Computed properties of Ti4InAg5Al6 (Fmmm)

This crystal was built from Ti2Zn3Al3 (Pmmm) by replacing Zn by Ag, then replacing 16.7% of the Ag by In in an ordered pattern.

Structure relaxed by r2SCAN in the program VASP. Relaxed separately: the machine-learned potential MACE-MPA-0.

Computing times, on virtual CPUs of a shared AMD EPYC server
Method | k-points | One run
r2SCAN (VASP) | 6×6×6 | 3.1 min on 8 CPUs
MACE-MPA-0 | n/a | under 1 s on 1 CPU
One run is the wall time to compute the 16-atom cell from scratch, at fixed geometry with those k-points, plus any analysis of its bands, orbitals and charges, which differs between methods.

The density of states is a broadened average over interpolated bands, and can be 20% or more from the value at the Fermi level itself.

The crystal is orthorhombic, Fmmm (No. 69), with a = 8.177 Å, b = 8.307 Å, c = 15.606 Å. Its sites are Al 8e (1/4, 1/4, 0), 8f (1/4, 1/4, 1/4), 8i (0, 0, 0.2512); Ti 16m (0, 0.248, 0.1297); In 4a (0, 0, 0); Ag 4b (0, 0, 1/2), 16n (0.254, 0, 0.1293).

Method | Formation energy (eV/atom) | Volume per atom (Å³) | Bulk modulus (GPa) | Density of states within 0.4 eV of E_F (states/eV per atom)
r2SCAN | −0.211 | 16.56 | n/a | 0.56
MACE-MPA-0 | −0.195 | 16.68 | 103 | n/a

It has no band gap in r2SCAN, and the states at the Fermi level are mainly Ti d.

At 0 K, MACE-MPA-0 finds no imaginary vibration in a supercell of 64 atoms. Its r2SCAN energy of mixing from Ti2Ag3Al3 and Ti2In3Al3 in the Pmmm structure is −48 meV/atom.